Relaxed structures: Ti2PBr

The amount of S in Ti2PBr was varied, by putting it in place of one Br atom in cells of 36 and 16 atoms. In each cell the atoms and the lattice relaxed.

S substituting for Br in Ti2PBr (P-6m2), 11.1% S, relaxed in PBE (Quantum ESPRESSO):
{"group": "R3m", "cell": {"a": 10.076, "c": 20.592}, "sites": [["Br", "3a", 0, 0, 0.3338], ["Br", "3a", 0, 0, 0.6659], ["Br", "18c", 0, 0.3342, 0.3333], ["P", "3a", 0, 0, 0.168], ["P", "3a", 0, 0, 0.4992], ["P", "3a", 0, 0, 0.8328], ["P", "18c", 0.0028, 0.3343, 0.8333], ["S", "3a", 0, 0, 0.0002], ["Ti", "9b", 0.1068, 0.2136, 0.0899], ["Ti", "9b", 0.107, 0.214, 0.9104], ["Ti", "9b", 0.1092, 0.5546, 0.093], ["Ti", "9b", 0.1102, 0.5551, 0.2399], ["Ti", "9b", 0.1105, 0.5553, 0.9079], ["Ti", "9b", 0.111, 0.2219, 0.759]]}

S substituting for Br in Ti2PBr (P-6m2), 25% S, relaxed in PBE (Quantum ESPRESSO):
{"group": "P-6m2", "cell": {"a": 6.7, "c": 6.791}, "sites": [["Br", "3j", 0.0025, 0.5013, 0], ["P", "1b", 0, 0, 0.5], ["P", "3k", 0.5031, 0.0062, 0.5], ["S", "1a", 0, 0, 0], ["Ti", "2h", "1/3", "2/3", 0.2819], ["Ti", "6n", 0.3217, 0.1609, 0.268]]}
